Relaxed structures: MgC2

The amount of Be in MgC2 was varied, by putting it in place of one Mg atom in cells of 48, 24 and 12 atoms. In each cell the atoms and the lattice relaxed.

MgC2 (P42/mnm), relaxed in WC (Quantum ESPRESSO):
{"group": "P4_2/mnm", "cell": {"a": 3.924, "c": 4.923}, "sites": [["C", "4f", 0.1132, 0.8868, 0.5], ["Mg", "2a", 0, 0, 0]]}

Be substituting for Mg in MgC2 (P42/mnm), 6.25% Be, relaxed in HSE06 (our DFT code) (doubtful: the cell's symmetry or starting geometry may have kept it from a lower structure):
{"group": "Immm", "cell": {"a": 9.903, "b": 10.945, "c": 11.124}, "sites": [["Be", "2a", 0, 0, 0], ["C", "4g", 0, 0.1622, 0], ["C", "4g", 0, 0.2764, 0], ["C", "4h", 0, 0.1937, 0.5], ["C", "4h", 0, 0.3068, 0.5], ["C", "8l", 0, 0.0566, 0.2583], ["C", "8l", 0, 0.4434, 0.2467], ["C", "8m", 0.2436, 0.5, 0.0558], ["C", "8m", 0.2491, 0.5, 0.4441], ["C", "16o", 0.2495, 0.2486, 0.1942], ["Mg", "2b", 0, 0.5, 0.5], ["Mg", "2c", 0, 0, 0.5], ["Mg", "2d", 0, 0.5, 0], ["Mg", "8l", 0, 0.2497, 0.2578], ["Mg", "8m", 0.2483, 0, 0.2504], ["Mg", "8n", 0.2466, 0.2409, 0]]}

Be substituting for Mg in MgC2 (P42/mnm), 6.25% Be, relaxed in PBEsol (our DFT code) (doubtful: the cell's symmetry or starting geometry may have kept it from a lower structure):
{"group": "Immm", "cell": {"a": 9.814, "b": 10.933, "c": 11.107}, "sites": [["Be", "2a", 0, 0, 0], ["C", "4g", 0, 0.1628, 0], ["C", "4g", 0, 0.2782, 0], ["C", "4h", 0, 0.1931, 0.5], ["C", "4h", 0, 0.3073, 0.5], ["C", "8l", 0, 0.0571, 0.2571], ["C", "8l", 0, 0.4429, 0.2468], ["C", "8m", 0.2445, 0.5, 0.0564], ["C", "8m", 0.2496, 0, 0.0564], ["C", "16o", 0.2495, 0.2488, 0.1936], ["Mg", "2b", 0, 0.5, 0.5], ["Mg", "2c", 0, 0, 0.5], ["Mg", "2d", 0, 0.5, 0], ["Mg", "8l", 0, 0.2498, 0.2554], ["Mg", "8m", 0.2482, 0, 0.2503], ["Mg", "8n", 0.2476, 0.2421, 0]]}

Be substituting for Mg in MgC2 (P42/mnm), 6.25% Be, relaxed in r2SCAN (our DFT code) (doubtful: the cell's symmetry or starting geometry may have kept it from a lower structure):
{"group": "Immm", "cell": {"a": 9.883, "b": 10.966, "c": 11.147}, "sites": [["Be", "2a", 0, 0, 0], ["C", "4g", 0, 0.1619, 0], ["C", "4g", 0, 0.2761, 0], ["C", "4h", 0, 0.1936, 0.5], ["C", "4h", 0, 0.3069, 0.5], ["C", "8l", 0, 0.0566, 0.2587], ["C", "8l", 0, 0.4434, 0.2468], ["C", "8m", 0.2438, 0.5, 0.0559], ["C", "8m", 0.2486, 0.5, 0.4441], ["C", "16o", 0.2495, 0.2484, 0.1942], ["Mg", "2b", 0, 0.5, 0.5], ["Mg", "2c", 0, 0, 0.5], ["Mg", "2d", 0, 0.5, 0], ["Mg", "8l", 0, 0.2498, 0.2585], ["Mg", "8m", 0.2485, 0, 0.2505], ["Mg", "8n", 0.2465, 0.2406, 0]]}

Be substituting for Mg in MgC2 (P42/mnm), 6.25% Be, relaxed in r2SCAN+rVV10 (our DFT code) (doubtful: the cell's symmetry or starting geometry may have kept it from a lower structure):
{"group": "Immm", "cell": {"a": 9.833, "b": 10.947, "c": 11.128}, "sites": [["Be", "2a", 0, 0, 0], ["C", "4g", 0, 0.1624, 0], ["C", "4g", 0, 0.2769, 0], ["C", "4h", 0, 0.1935, 0.5], ["C", "4h", 0, 0.307, 0.5], ["C", "8l", 0, 0.0567, 0.2583], ["C", "8l", 0, 0.4433, 0.2468], ["C", "8m", 0.2442, 0.5, 0.056], ["C", "8m", 0.249, 0.5, 0.444], ["C", "16o", 0.2495, 0.2486, 0.194], ["Mg", "2b", 0, 0.5, 0.5], ["Mg", "2c", 0, 0, 0.5], ["Mg", "2d", 0, 0.5, 0], ["Mg", "8l", 0, 0.2498, 0.2577], ["Mg", "8m", 0.2484, 0, 0.2504], ["Mg", "8n", 0.247, 0.2413, 0]]}

Be substituting for Mg in MgC2 (P42/mnm), 12.5% Be, relaxed in HSE06 (our DFT code) (doubtful: the cell's symmetry or starting geometry may have kept it from a lower structure):
{"group": "Fmmm", "cell": {"a": 9.924, "b": 10.742, "c": 11.145}, "sites": [["Be", "4a", 0, 0, 0], ["C", "8h", 0, 0.1633, 0], ["C", "8h", 0, 0.2206, 0.5], ["C", "16j", 0.25, 0.25, 0.1943], ["C", "16m", 0, 0.0574, 0.2622], ["C", "16n", 0.2478, 0, 0.4442], ["Mg", "4b", 0, 0, 0.5], ["Mg", "8c", 0, 0.25, 0.25], ["Mg", "8d", 0.25, 0, 0.25], ["Mg", "8e", 0.25, 0.25, 0]]}

Be substituting for Mg in MgC2 (P42/mnm), 12.5% Be, relaxed in PBEsol (our DFT code) (doubtful: the cell's symmetry or starting geometry may have kept it from a lower structure):
{"group": "Fmmm", "cell": {"a": 9.82, "b": 10.734, "c": 11.128}, "sites": [["Be", "4a", 0, 0, 0], ["C", "8h", 0, 0.1638, 0], ["C", "8h", 0, 0.2189, 0.5], ["C", "16j", 0.25, 0.25, 0.1937], ["C", "16m", 0, 0.058, 0.262], ["C", "16n", 0.2496, 0, 0.4436], ["Mg", "4b", 0, 0, 0.5], ["Mg", "8c", 0, 0.25, 0.25], ["Mg", "8d", 0.25, 0, 0.25], ["Mg", "8e", 0.25, 0.25, 0]]}

Be substituting for Mg in MgC2 (P42/mnm), 12.5% Be, relaxed in r2SCAN (our DFT code) (doubtful: the cell's symmetry or starting geometry may have kept it from a lower structure):
{"group": "Fmmm", "cell": {"a": 9.911, "b": 10.76, "c": 11.168}, "sites": [["Be", "4a", 0, 0, 0], ["C", "8h", 0, 0.163, 0], ["C", "8h", 0, 0.2208, 0.5], ["C", "16j", 0.25, 0.25, 0.1942], ["C", "16m", 0, 0.0575, 0.262], ["C", "16n", 0.2474, 0, 0.4442], ["Mg", "4b", 0, 0, 0.5], ["Mg", "8c", 0, 0.25, 0.25], ["Mg", "8d", 0.25, 0, 0.25], ["Mg", "8e", 0.25, 0.25, 0]]}

Be substituting for Mg in MgC2 (P42/mnm), 12.5% Be, relaxed in r2SCAN+rVV10 (our DFT code) (doubtful: the cell's symmetry or starting geometry may have kept it from a lower structure):
{"group": "Fmmm", "cell": {"a": 9.855, "b": 10.743, "c": 11.149}, "sites": [["Be", "4a", 0, 0, 0], ["C", "8h", 0, 0.1634, 0], ["C", "8h", 0, 0.2202, 0.5], ["C", "16j", 0.25, 0.25, 0.1941], ["C", "16m", 0, 0.0576, 0.262], ["C", "16n", 0.248, 0, 0.4441], ["Mg", "4b", 0, 0, 0.5], ["Mg", "8c", 0, 0.25, 0.25], ["Mg", "8d", 0.25, 0, 0.25], ["Mg", "8e", 0.25, 0.25, 0]]}

Be substituting for Mg in MgC2 (P42/mnm), 25% Be, relaxed in HSE06 (our DFT code) (doubtful: the cell's symmetry or starting geometry may have kept it from a lower structure):
{"group": "Immm", "cell": {"a": 5.191, "b": 5.59, "c": 9.846}, "sites": [["Be", "2a", 0, 0, 0], ["C", "4e", 0.1213, 0.5, 0.5], ["C", "4f", 0.1178, 0.5, 0], ["C", "8l", 0, 0.1113, 0.2426], ["Mg", "2c", 0, 0, 0.5], ["Mg", "4j", 0, 0.5, 0.2455]]}

Be substituting for Mg in MgC2 (P42/mnm), 25% Be, relaxed in PBEsol (our DFT code) (doubtful: the cell's symmetry or starting geometry may have kept it from a lower structure):
{"group": "Immm", "cell": {"a": 5.198, "b": 5.576, "c": 9.729}, "sites": [["Be", "2a", 0, 0, 0], ["C", "4e", 0.1224, 0.5, 0.5], ["C", "4f", 0.1186, 0.5, 0], ["C", "8l", 0, 0.1125, 0.242], ["Mg", "2c", 0, 0, 0.5], ["Mg", "4j", 0, 0.5, 0.2464]]}

Be substituting for Mg in MgC2 (P42/mnm), 25% Be, relaxed in r2SCAN (our DFT code) (doubtful: the cell's symmetry or starting geometry may have kept it from a lower structure):
{"group": "Immm", "cell": {"a": 5.2, "b": 5.605, "c": 9.839}, "sites": [["Be", "2a", 0, 0, 0], ["C", "4e", 0.1215, 0.5, 0.5], ["C", "4f", 0.1178, 0.5, 0], ["C", "8l", 0, 0.1113, 0.2434], ["Mg", "2c", 0, 0, 0.5], ["Mg", "4j", 0, 0.5, 0.2457]]}

Be substituting for Mg in MgC2 (P42/mnm), 25% Be, relaxed in WC (Quantum ESPRESSO) (doubtful: the cell's symmetry or starting geometry may have kept it from a lower structure):
{"group": "Immm", "cell": {"a": 5.202, "b": 5.576, "c": 9.757}, "sites": [["Be", "2a", 0, 0, 0], ["C", "4e", 0.1227, 0.5, 0.5], ["C", "4f", 0.119, 0.5, 0], ["C", "8l", 0, 0.1129, 0.2421], ["Mg", "2c", 0, 0, 0.5], ["Mg", "4j", 0, 0.5, 0.2465]]}

Be substituting for Mg in MgC2 (P42/mnm), 25% Be, relaxed in r2SCAN+rVV10 (our DFT code) (doubtful: the cell's symmetry or starting geometry may have kept it from a lower structure):
{"group": "Immm", "cell": {"a": 5.197, "b": 5.593, "c": 9.779}, "sites": [["Be", "2a", 0, 0, 0], ["C", "4e", 0.1216, 0.5, 0.5], ["C", "4f", 0.1179, 0.5, 0], ["C", "8l", 0, 0.1115, 0.2433], ["Mg", "2c", 0, 0, 0.5], ["Mg", "4j", 0, 0.5, 0.2459]]}
